Relaxed structures: W

In pure W, every W atom was replaced by Ti, Fe, Sb or Ta. Each began in the structure of W, and the atoms and the lattice relaxed within its symmetry.

W (Fm-3m), unstable to distortion according to a learned potential, relaxed in PBE (VASP):
{"group": "Fm-3m", "cell": {"a": 4.04}, "sites": [["W", "4a", 0, 0, 0]]}
